Trigonal Na2Li4UO6 from first principles

This crystal was derived from K2Li4UO6 (P-3m1) by replacing K by Na.

Our DFT code relaxed the cell in HSE06, with our DFT code's soft PAW datasets, plane waves to 420 eV, Gaussian smearing of 0.02 eV. A copy was also relaxed with r2SCAN (our DFT code) and PBEsol+U+D3(BJ) (our DFT code; an effective U of 4 eV on U f (orthogonalised atomic orbitals)).

Computing times, on virtual CPUs of a shared AMD EPYC server
Method | k-points | One run
HSE06 (our DFT code) | 5×5×5 | 2.6 min on 2 CPUs
r2SCAN (our DFT code) | 5×5×5 | 35 s on 1 CPU
PBEsol+U+D3(BJ) (our DFT code) | 5×5×5 | 13 s on 1 CPU
r2SCAN+D3(BJ)-ATM (our DFT code) | 5×5×5 | 18 s on 1 CPU
MN12-SX (VASP) | 3×3×3 | not given
One run is the wall time to compute the 13-atom cell from scratch, at fixed geometry with those k-points, plus any analysis of its bands, orbitals and charges, which differs between methods.

A machine-learned potential finds that this structure, once disturbed, distorts and gains at least 88 meV per atom. Spin-orbit coupling is left out of the properties listed below, though it is strong in a 5f shell. Spin-orbit coupling splits 5f bands by about 1 eV, so the gaps, masses and densities of states of a method without it are rough.

data_Na2Li4UO6
_symmetry_space_group_name_H-M 'P-3m1'
_symmetry_Int_Tables_number 164
_cell_length_a 5.998
_cell_length_b 5.998
_cell_length_c 5.524
_cell_angle_alpha 90
_cell_angle_beta 90
_cell_angle_gamma 120
loop_
_atom_site_label
_atom_site_fract_x
_atom_site_fract_y
_atom_site_fract_z
Li1 0 0 0.5
Li2 0 0.5 0
O1 0.1642 0.3285 0.2074
Na1 0.3333 0.6667 0.453
U1 0 0 0

Property | Method and value
Band gap (eV) | HSE06 gives 3.95, r2SCAN gives 2.35, PBEsol+U+D3(BJ) gives 2.94
Formation energy (eV/atom) | HSE06 gives −2.213, r2SCAN gives −2.281
Volume per atom (Å³) | HSE06 gives 13.24, r2SCAN gives 13.20, PBEsol+U+D3(BJ) gives 12.50
Harmonic-mean hole mass (m_e) | HSE06 gives 3.08, r2SCAN gives 3.20, PBEsol+U+D3(BJ) gives 3.15

In HSE06 the gap is indirect.

At 0 K, PBEsol in our DFT code finds it unstable, with imaginary vibration at the zone centre (down to 177i cm⁻¹).